Relaxed structures: ZnIn2S4

In ZnIn2S4, every In atom was replaced by Al, Ga or Bi. Each began in the structure of ZnIn2S4, and the atoms and the lattice relaxed within its symmetry.

ZnIn2S4 (P-3m1), relaxed in HSE06+D3 (VASP):
{"group": "P-3m1", "cell": {"a": 3.889, "c": 25.074}, "sites": [["In", "2c", 0, 0, 0.2326], ["In", "2d", "1/3", "2/3", 0.6082], ["S", "2d", "1/3", "2/3", 0.1862], ["S", "2d", "1/3", "2/3", 0.4362], ["S", "2d", "1/3", "2/3", 0.7029], ["S", "2d", "1/3", "2/3", 0.9388], ["Zn", "2d", "1/3", "2/3", 0.0416]]}

ZnIn2S4 (P-3m1), relaxed in rev-vdW-DF2 (VASP):
{"group": "P-3m1", "cell": {"a": 3.906, "c": 24.81}, "sites": [["In", "2c", 0, 0, 0.2313], ["In", "2d", "1/3", "2/3", 0.6066], ["S", "2d", "1/3", "2/3", 0.1824], ["S", "2d", "1/3", "2/3", 0.4398], ["S", "2d", "1/3", "2/3", 0.7035], ["S", "2d", "1/3", "2/3", 0.9373], ["Zn", "2d", "1/3", "2/3", 0.0419]]}

ZnIn2S4 (P-3m1), relaxed in r2SCAN+D3(BJ) (VASP):
{"group": "P-3m1", "cell": {"a": 3.88, "c": 24.752}, "sites": [["In", "2c", 0, 0, 0.2313], ["In", "2d", "1/3", "2/3", 0.6069], ["S", "2d", "1/3", "2/3", 0.1834], ["S", "2d", "1/3", "2/3", 0.4386], ["S", "2d", "1/3", "2/3", 0.7031], ["S", "2d", "1/3", "2/3", 0.9383], ["Zn", "2d", "1/3", "2/3", 0.0417]]}

ZnAl2S4 (P-3m1), relaxed in HSE06+D3 (VASP):
{"group": "P-3m1", "cell": {"a": 3.656, "c": 24.525}, "sites": [["Al", "2c", 0, 0, 0.2427], ["Al", "2d", "1/3", "2/3", 0.6081], ["S", "2d", "1/3", "2/3", 0.2001], ["S", "2d", "1/3", "2/3", 0.431], ["S", "2d", "1/3", "2/3", 0.6963], ["S", "2d", "1/3", "2/3", 0.9322], ["Zn", "2d", "1/3", "2/3", 0.0384]]}

ZnAl2S4 (P-3m1), relaxed in rev-vdW-DF2 (VASP):
{"group": "P-3m1", "cell": {"a": 3.668, "c": 24.204}, "sites": [["Al", "2c", 0, 0, 0.2415], ["Al", "2d", "1/3", "2/3", 0.6062], ["S", "2d", "1/3", "2/3", 0.1972], ["S", "2d", "1/3", "2/3", 0.4344], ["S", "2d", "1/3", "2/3", 0.6963], ["S", "2d", "1/3", "2/3", 0.93], ["Zn", "2d", "1/3", "2/3", 0.0387]]}

ZnAl2S4 (P-3m1), relaxed in r2SCAN+D3(BJ) (VASP):
{"group": "P-3m1", "cell": {"a": 3.648, "c": 24.135}, "sites": [["Al", "2c", 0, 0, 0.2418], ["Al", "2d", "1/3", "2/3", 0.6063], ["S", "2d", "1/3", "2/3", 0.1981], ["S", "2d", "1/3", "2/3", 0.4335], ["S", "2d", "1/3", "2/3", 0.6959], ["S", "2d", "1/3", "2/3", 0.9312], ["Zn", "2d", "1/3", "2/3", 0.0391]]}

ZnGa2S4 (P-3m1), relaxed in HSE06+D3 (VASP):
{"group": "P-3m1", "cell": {"a": 3.688, "c": 24.488}, "sites": [["Ga", "2c", 0, 0, 0.2406], ["Ga", "2d", "1/3", "2/3", 0.6079], ["S", "2d", "1/3", "2/3", 0.1968], ["S", "2d", "1/3", "2/3", 0.4324], ["S", "2d", "1/3", "2/3", 0.6973], ["S", "2d", "1/3", "2/3", 0.9328], ["Zn", "2d", "1/3", "2/3", 0.0391]]}

ZnGa2S4 (P-3m1), relaxed in rev-vdW-DF2 (VASP):
{"group": "P-3m1", "cell": {"a": 3.704, "c": 24.252}, "sites": [["Ga", "2c", 0, 0, 0.2399], ["Ga", "2d", "1/3", "2/3", 0.606], ["S", "2d", "1/3", "2/3", 0.1939], ["S", "2d", "1/3", "2/3", 0.4359], ["S", "2d", "1/3", "2/3", 0.6973], ["S", "2d", "1/3", "2/3", 0.931], ["Zn", "2d", "1/3", "2/3", 0.0392]]}

ZnGa2S4 (P-3m1), relaxed in r2SCAN+D3(BJ) (VASP):
{"group": "P-3m1", "cell": {"a": 3.676, "c": 24.186}, "sites": [["Ga", "2c", 0, 0, 0.2397], ["Ga", "2d", "1/3", "2/3", 0.6067], ["S", "2d", "1/3", "2/3", 0.1945], ["S", "2d", "1/3", "2/3", 0.4344], ["S", "2d", "1/3", "2/3", 0.6973], ["S", "2d", "1/3", "2/3", 0.932], ["Zn", "2d", "1/3", "2/3", 0.0394]]}

ZnBi2S4 (P-3m1), unstable to distortion according to a learned potential, relaxed in rev-vdW-DF2 (VASP):
{"group": "P-3m1", "cell": {"a": 4.075, "c": 25.767}, "sites": [["Bi", "2c", 0, 0, 0.2214], ["Bi", "2d", "1/3", "2/3", 0.6087], ["S", "2d", "1/3", "2/3", 0.166], ["S", "2d", "1/3", "2/3", 0.4452], ["S", "2d", "1/3", "2/3", 0.7106], ["S", "2d", "1/3", "2/3", 0.9438], ["Zn", "2d", "1/3", "2/3", 0.0424]]}

ZnBi2S4 (P-3m1), unstable to distortion according to a learned potential, relaxed in r2SCAN+D3(BJ) (VASP):
{"group": "P-3m1", "cell": {"a": 4.051, "c": 25.723}, "sites": [["Bi", "2c", 0, 0, 0.2213], ["Bi", "2d", "1/3", "2/3", 0.6091], ["S", "2d", "1/3", "2/3", 0.1667], ["S", "2d", "1/3", "2/3", 0.4442], ["S", "2d", "1/3", "2/3", 0.7105], ["S", "2d", "1/3", "2/3", 0.9444], ["Zn", "2d", "1/3", "2/3", 0.042]]}

ZnGa2S4 (P-3m1), held on the lattice of ZnIn2S4, relaxed in HSE06+D3 (VASP):
{"group": "P-3m1", "cell": {"a": 3.889, "c": 25.076}, "sites": [["Ga", "2c", 0, 0, 0.243], ["Ga", "2d", "1/3", "2/3", 0.61], ["S", "2d", "1/3", "2/3", 0.2027], ["S", "2d", "1/3", "2/3", 0.4261], ["S", "2d", "1/3", "2/3", 0.6977], ["S", "2d", "1/3", "2/3", 0.9383], ["Zn", "2d", "1/3", "2/3", 0.0416]]}

ZnGa2S4 (P-3m1), held on the lattice of ZnIn2S4, relaxed in rev-vdW-DF2 (VASP):
{"group": "P-3m1", "cell": {"a": 3.906, "c": 24.811}, "sites": [["Ga", "2c", 0, 0, 0.2424], ["Ga", "2d", "1/3", "2/3", 0.6075], ["S", "2d", "1/3", "2/3", 0.1996], ["S", "2d", "1/3", "2/3", 0.4304], ["S", "2d", "1/3", "2/3", 0.6974], ["S", "2d", "1/3", "2/3", 0.9365], ["Zn", "2d", "1/3", "2/3", 0.0421]]}

ZnGa2S4 (P-3m1), held on the lattice of ZnIn2S4, relaxed in r2SCAN+D3(BJ) (VASP):
{"group": "P-3m1", "cell": {"a": 3.88, "c": 24.753}, "sites": [["Ga", "2c", 0, 0, 0.2431], ["Ga", "2d", "1/3", "2/3", 0.6076], ["S", "2d", "1/3", "2/3", 0.2012], ["S", "2d", "1/3", "2/3", 0.4293], ["S", "2d", "1/3", "2/3", 0.6966], ["S", "2d", "1/3", "2/3", 0.9376], ["Zn", "2d", "1/3", "2/3", 0.0417]]}
